Relaxed structures: Zn3SSeTe

One point defect at a time was put into Zn3SSeTe: Te-on-S antisite; Se vacancy; S-on-Se antisite. The perfect cell has 24 atoms. Its lattice was held, and the atoms relaxed.

Zn3SSeTe (P3m1), relaxed in PBEsol (Quantum ESPRESSO):
{"group": "P3m1", "cell": {"a": 4.024, "c": 9.866}, "sites": [["S", "1b", "1/3", "2/3", 0.5774], ["Se", "1c", "2/3", "1/3", 0.2614], ["Te", "1a", 0, 0, 0.9095], ["Zn", "1a", 0, 0, 0.6436], ["Zn", "1b", "1/3", "2/3", 0.3419], ["Zn", "1c", "2/3", "1/3", 0.0163]]}

A neutral Te-on-S antisite in Zn3SSeTe (P3m1), 24-atom cell, relaxed in PBEsol (Quantum ESPRESSO):
{"group": "P3m1", "cell": {"a": 8.049, "c": 9.866}, "sites": [["S", "3d", 0.3343, 0.1671, 0.4228], ["Se", "1a", 0, 0, 0.7296], ["Se", "3d", 0.5027, 0.0053, 0.7443], ["Te", "1b", "1/3", "2/3", 0.4214], ["Te", "1c", "2/3", "1/3", 0.0958], ["Te", "3d", 0.1636, 0.3271, 0.0853], ["Zn", "1a", 0, 0, 0.971], ["Zn", "1b", "1/3", "2/3", 0.6813], ["Zn", "1c", "2/3", "1/3", 0.3572], ["Zn", "3d", 0.1542, 0.3084, 0.3494], ["Zn", "3d", 0.3347, 0.1674, 0.6579], ["Zn", "3d", 0.5014, 0.0028, 0.9883]]}

A neutral Se vacancy in Zn3SSeTe (P3m1), 24-atom cell, relaxed in PBEsol (Quantum ESPRESSO):
23
Lattice="8.0486 0 0 -4.0243 6.9703 0 0 0 9.8658" pbc="T T T"
Zn 1.982 3.496 0.044
Te -2.379 6.014 0.745
Te -0.082 2.263 0.872
Te 2.018 5.901 0.872
Te 4.049 2.303 0.968
Zn -2.05 5.824 3.403
Zn -0.064 2.298 3.519
Zn 1.997 5.868 3.519
Zn 4.108 2.269 3.587
S -0.041 4.664 4.115
S 1.997 1.16 4.197
S 4.014 4.651 4.197
S 6.103 1.117 4.433
Zn 2.338 1.334 6.44
Zn 4.033 4.269 6.44
Zn -0.084 4.689 6.442
Zn 6.437 0.924 6.899
Se -1.982 3.442 7.373
Se 1.946 3.517 7.398
Se 0.047 6.956 7.373
Zn 7.676 0.209 8.983
Zn -2.025 3.634 9.82
Zn -0.141 6.898 9.82

A neutral S-on-Se antisite in Zn3SSeTe (P3m1), 24-atom cell, relaxed in PBEsol (Quantum ESPRESSO):
{"group": "P3m1", "cell": {"a": 8.049, "c": 9.866}, "sites": [["S", "1a", 0, 0, 0.737], ["S", "1b", "1/3", "2/3", 0.4212], ["S", "3d", 0.3316, 0.1658, 0.425], ["Se", "3d", 0.5003, 0.0006, 0.7388], ["Te", "1c", "2/3", "1/3", 0.0931], ["Te", "3d", 0.1649, 0.3299, 0.0883], ["Zn", "1a", 0, 0, 0.9723], ["Zn", "1b", "1/3", "2/3", 0.6581], ["Zn", "1c", "2/3", "1/3", 0.36], ["Zn", "3d", 0, 0.5, 0.9843], ["Zn", "3d", 0.1661, 0.3322, 0.3552], ["Zn", "3d", 0.3238, 0.1619, 0.6612]]}
